Relaxed structures: Sn2Se3

Films of Sn2Se3 were cut with (0001) or (10-11) faces. Each has the bulk's composition, and bare surfaces. The in-plane lattice was held at the bulk's, and all atoms relaxed.

The (10-11) surface of Sn2Se3 (R-3c), 8.7 Å film, relaxed in r2SCAN (VASP):
15
Lattice="7.006 0 0 -3.503 6.8531 0 0 0 20.9175" pbc="T T F"
Se 0.83 4.001 6.528
Sn 3.194 5.083 7.02
Se 2.265 0.397 7.677
Sn 0.302 2.108 8.161
Se 4.618 3.481 8.786
Se 2.506 6.697 9.28
Sn 3.576 1.066 9.831
Se 1.344 2.885 10.459
Sn 3.576 4.704 11.086
Se -0.997 5.927 11.637
Se 4.618 2.29 12.131
Sn 0.302 3.663 12.757
Se 2.265 5.374 13.24
Sn 3.194 0.688 13.898
Se 0.83 1.77 14.39
